Relaxed structures: Sc2Ni12P7

In Sc2Ni12P7, one Sc atom in 4 (15-fold site) was replaced by Hf or Ta. All runs used one cell of 42 atoms, in which the atoms and the lattice relaxed.

Sc2Ni12P7 (P-6), relaxed in r2SCAN:
{"group": "P-6", "cell": {"a": 8.92, "c": 3.574}, "sites": [["Ni", "3j", 0.1021, 0.7056, 0], ["Ni", "3j", 0.3909, 0.1787, 0], ["Ni", "3k", 0.0497, 0.2821, 0.5], ["Ni", "3k", 0.541, 0.4276, 0.5], ["P", "1e", "2/3", "1/3", 0], ["P", "3j", 0.0793, 0.4512, 0], ["P", "3k", 0.2557, 0.2158, 0.5], ["Sc", "1a", 0, 0, 0], ["Sc", "1d", "1/3", "2/3", 0.5]]}

Sc2Ni12P7 (P-6), relaxed in PBEsol:
{"group": "P-6", "cell": {"a": 8.883, "c": 3.554}, "sites": [["Ni", "3j", 0.1028, 0.7076, 0], ["Ni", "3j", 0.3902, 0.1788, 0], ["Ni", "3k", 0.0495, 0.2828, 0.5], ["Ni", "3k", 0.541, 0.4277, 0.5], ["P", "1e", "2/3", "1/3", 0], ["P", "3j", 0.0782, 0.4523, 0], ["P", "3k", 0.2549, 0.2155, 0.5], ["Sc", "1a", 0, 0, 0], ["Sc", "1d", "1/3", "2/3", 0.5]]}

Sc2Ni12P7 (P-6), relaxed in r2SCAN+SOC:
{"group": "P-6", "cell": {"a": 8.921, "c": 3.573}, "sites": [["Ni", "3j", 0.1022, 0.7059, 0], ["Ni", "3j", 0.3909, 0.1785, 0], ["Ni", "3k", 0.0499, 0.2822, 0.5], ["Ni", "3k", 0.5407, 0.4273, 0.5], ["P", "1e", "2/3", "1/3", 0], ["P", "3j", 0.0793, 0.4514, 0], ["P", "3k", 0.2556, 0.2156, 0.5], ["Sc", "1a", 0, 0, 0], ["Sc", "1d", "1/3", "2/3", 0.5]]}

Sc2Ni12P7 (P-6), relaxed in HSE06:
{"group": "P-6", "cell": {"a": 8.897, "c": 3.56}, "sites": [["Ni", "3j", 0.1024, 0.3971, 0], ["Ni", "3j", 0.3919, 0.2114, 0], ["Ni", "3k", 0.0487, 0.7683, 0.5], ["Ni", "3k", 0.5427, 0.1137, 0.5], ["P", "1e", "2/3", "1/3", 0], ["P", "3j", 0.0787, 0.6282, 0], ["P", "3k", 0.2556, 0.0392, 0.5], ["Sc", "1a", 0, 0, 0], ["Sc", "1d", "1/3", "2/3", 0.5]]}

Sc2Ni12P7 (P-6), relaxed in HSEsol:
{"group": "P-6", "cell": {"a": 8.82, "c": 3.528}, "sites": [["Ni", "3j", 0.1025, 0.706, 0], ["Ni", "3j", 0.3917, 0.1808, 0], ["Ni", "3k", 0.0483, 0.2807, 0.5], ["Ni", "3k", 0.5431, 0.429, 0.5], ["P", "1e", "2/3", "1/3", 0], ["P", "3j", 0.0782, 0.4508, 0], ["P", "3k", 0.2554, 0.2166, 0.5], ["Sc", "1a", 0, 0, 0], ["Sc", "1d", "1/3", "2/3", 0.5]]}

Hf substituting for Sc (15-fold site) in Sc2Ni12P7 (P-6), 1 in 4, relaxed in r2SCAN:
{"group": "P-6", "cell": {"a": 8.921, "c": 7.142}, "sites": [["Hf", "1b", 0, 0, 0.5], ["Ni", "3j", 0.2077, 0.4473, 0], ["Ni", "3j", 0.384, 0.283, 0], ["Ni", "3k", 0.2069, 0.4461, 0.5], ["Ni", "3k", 0.3833, 0.2814, 0.5], ["Ni", "6l", 0.0575, 0.546, 0.25], ["Ni", "6l", 0.2693, 0.0379, 0.2518], ["P", "2h", "1/3", "2/3", 0.2505], ["P", "3j", 0.4502, 0.0772, 0], ["P", "3k", 0.4526, 0.0776, 0.5], ["P", "6l", 0.0383, 0.7845, 0.2502], ["Sc", "1a", 0, 0, 0], ["Sc", "2i", "2/3", "1/3", 0.2493]]}

Hf substituting for Sc (15-fold site) in Sc2Ni12P7 (P-6), 1 in 4, relaxed in PBEsol:
{"group": "P-6", "cell": {"a": 8.884, "c": 7.103}, "sites": [["Hf", "1b", 0, 0, 0.5], ["Ni", "3j", 0.2077, 0.4468, 0], ["Ni", "3j", 0.3835, 0.2833, 0], ["Ni", "3k", 0.2069, 0.4459, 0.5], ["Ni", "3k", 0.3826, 0.2818, 0.5], ["Ni", "6l", 0.0569, 0.545, 0.25], ["Ni", "6l", 0.2705, 0.0401, 0.2514], ["P", "2h", "1/3", "2/3", 0.2506], ["P", "3j", 0.4507, 0.078, 0], ["P", "3k", 0.4528, 0.0784, 0.5], ["P", "6l", 0.0404, 0.7854, 0.25], ["Sc", "1a", 0, 0, 0], ["Sc", "2i", "2/3", "1/3", 0.2494]]}

Hf substituting for Sc (15-fold site) in Sc2Ni12P7 (P-6), 1 in 4, relaxed in r2SCAN+SOC:
{"group": "P-6", "cell": {"a": 8.92, "c": 7.142}, "sites": [["Hf", "1b", 0, 0, 0.5], ["Ni", "3j", 0.2076, 0.4475, 0], ["Ni", "3j", 0.384, 0.2829, 0], ["Ni", "3k", 0.2068, 0.4463, 0.5], ["Ni", "3k", 0.3832, 0.2813, 0.5], ["Ni", "6l", 0.0575, 0.5459, 0.25], ["Ni", "6l", 0.2692, 0.0381, 0.2518], ["P", "2h", "1/3", "2/3", 0.2505], ["P", "3j", 0.4504, 0.0773, 0], ["P", "3k", 0.4528, 0.0777, 0.5], ["P", "6l", 0.0385, 0.7847, 0.2502], ["Sc", "1a", 0, 0, 0], ["Sc", "2i", "2/3", "1/3", 0.2494]]}

Hf substituting for Sc (15-fold site) in Sc2Ni12P7 (P-6), 1 in 4, relaxed in HSE06:
{"group": "P-6", "cell": {"a": 8.891, "c": 7.125}, "sites": [["Hf", "1b", 0, 0, 0.5], ["Ni", "3j", 0.2101, 0.4485, 0], ["Ni", "3j", 0.3859, 0.2848, 0], ["Ni", "3k", 0.2091, 0.4469, 0.5], ["Ni", "3k", 0.3852, 0.283, 0.5], ["Ni", "6l", 0.0587, 0.5452, 0.2501], ["Ni", "6l", 0.269, 0.0376, 0.251], ["P", "2h", "1/3", "2/3", 0.2501], ["P", "3j", 0.4491, 0.0771, 0], ["P", "3k", 0.4515, 0.0775, 0.5], ["P", "6l", 0.0381, 0.7839, 0.2504], ["Sc", "1a", 0, 0, 0], ["Sc", "2i", "2/3", "1/3", 0.2493]]}

Hf substituting for Sc (15-fold site) in Sc2Ni12P7 (P-6), 1 in 4, relaxed in HSEsol:
{"group": "P-6", "cell": {"a": 8.815, "c": 7.064}, "sites": [["Hf", "1b", 0, 0, 0.5], ["Ni", "3j", 0.2105, 0.4484, 0], ["Ni", "3j", 0.3859, 0.2853, 0], ["Ni", "3k", 0.2095, 0.4468, 0.5], ["Ni", "3k", 0.3851, 0.2835, 0.5], ["Ni", "6l", 0.0583, 0.5442, 0.2501], ["Ni", "6l", 0.2691, 0.0384, 0.251], ["P", "2h", "1/3", "2/3", 0.2502], ["P", "3j", 0.4486, 0.0771, 0], ["P", "3k", 0.4511, 0.0776, 0.5], ["P", "6l", 0.0389, 0.7837, 0.2502], ["Sc", "1a", 0, 0, 0], ["Sc", "2i", "2/3", "1/3", 0.2492]]}

Ta substituting for Sc (15-fold site) in Sc2Ni12P7 (P-6), 1 in 4, relaxed in r2SCAN:
{"group": "P-6", "cell": {"a": 8.924, "c": 7.094}, "sites": [["Ni", "3j", 0.1011, 0.3816, 0], ["Ni", "3j", 0.4472, 0.2407, 0], ["Ni", "3k", 0.1038, 0.3818, 0.5], ["Ni", "3k", 0.4473, 0.2412, 0.5], ["Ni", "6l", 0.0363, 0.7672, 0.2541], ["Ni", "6l", 0.5091, 0.0576, 0.2498], ["P", "2i", "2/3", "1/3", 0.2505], ["P", "3j", 0.0767, 0.6264, 0], ["P", "3k", 0.0775, 0.6217, 0.5], ["P", "6l", 0.2504, 0.0373, 0.2528], ["Sc", "1a", 0, 0, 0], ["Sc", "2h", "1/3", "2/3", 0.2479], ["Ta", "1b", 0, 0, 0.5]]}

Ta substituting for Sc (15-fold site) in Sc2Ni12P7 (P-6), 1 in 4, relaxed in PBEsol:
{"group": "P-6", "cell": {"a": 8.889, "c": 7.056}, "sites": [["Ni", "3j", 0.2065, 0.4466, 0], ["Ni", "3j", 0.3813, 0.2809, 0], ["Ni", "3k", 0.2057, 0.4461, 0.5], ["Ni", "3k", 0.3815, 0.2787, 0.5], ["Ni", "6l", 0.0571, 0.5477, 0.2499], ["Ni", "6l", 0.2705, 0.0385, 0.2535], ["P", "2h", "1/3", "2/3", 0.2506], ["P", "3j", 0.4509, 0.0776, 0], ["P", "3k", 0.4559, 0.0784, 0.5], ["P", "6l", 0.0394, 0.7878, 0.2525], ["Sc", "1a", 0, 0, 0], ["Sc", "2i", "2/3", "1/3", 0.248], ["Ta", "1b", 0, 0, 0.5]]}

Ta substituting for Sc (15-fold site) in Sc2Ni12P7 (P-6), 1 in 4, relaxed in r2SCAN+SOC:
{"group": "P-6", "cell": {"a": 8.922, "c": 7.099}, "sites": [["Ni", "3j", 0.2062, 0.7583, 0], ["Ni", "3j", 0.3817, 0.1038, 0], ["Ni", "3k", 0.2069, 0.7588, 0.5], ["Ni", "3k", 0.3816, 0.1009, 0.5], ["Ni", "6l", 0.0575, 0.509, 0.2501], ["Ni", "6l", 0.269, 0.2327, 0.246], ["P", "2h", "1/3", "2/3", 0.2495], ["P", "3j", 0.4558, 0.3783, 0], ["P", "3k", 0.4503, 0.3736, 0.5], ["P", "6l", 0.0374, 0.2504, 0.2471], ["Sc", "1b", 0, 0, 0.5], ["Sc", "2i", "2/3", "1/3", 0.252], ["Ta", "1a", 0, 0, 0]]}

Ta substituting for Sc (15-fold site) in Sc2Ni12P7 (P-6), 1 in 4, relaxed in HSE06:
{"group": "P-6", "cell": {"a": 8.898, "c": 7.067}, "sites": [["Ni", "3j", 0.2079, 0.4469, 0], ["Ni", "3j", 0.3833, 0.282, 0], ["Ni", "3k", 0.2075, 0.4459, 0.5], ["Ni", "3k", 0.3839, 0.2792, 0.5], ["Ni", "6l", 0.0589, 0.5477, 0.25], ["Ni", "6l", 0.2682, 0.036, 0.2535], ["P", "2h", "1/3", "2/3", 0.2499], ["P", "3j", 0.4493, 0.0768, 0], ["P", "3k", 0.4555, 0.0775, 0.5], ["P", "6l", 0.0371, 0.7864, 0.2533], ["Sc", "1a", 0, 0, 0], ["Sc", "2i", "2/3", "1/3", 0.2476], ["Ta", "1b", 0, 0, 0.5]]}

Ta substituting for Sc (15-fold site) in Sc2Ni12P7 (P-6), 1 in 4, relaxed in HSEsol:
{"group": "P-6", "cell": {"a": 8.824, "c": 7.007}, "sites": [["Ni", "3j", 0.2083, 0.4466, 0], ["Ni", "3j", 0.3835, 0.2827, 0], ["Ni", "3k", 0.2074, 0.4452, 0.5], ["Ni", "3k", 0.3839, 0.2799, 0.5], ["Ni", "6l", 0.0587, 0.5468, 0.25], ["Ni", "6l", 0.2685, 0.0368, 0.2534], ["P", "2h", "1/3", "2/3", 0.2502], ["P", "3j", 0.4489, 0.0769, 0], ["P", "3k", 0.455, 0.0777, 0.5], ["P", "6l", 0.038, 0.7862, 0.2529], ["Sc", "1a", 0, 0, 0], ["Sc", "2i", "2/3", "1/3", 0.2475], ["Ta", "1b", 0, 0, 0.5]]}
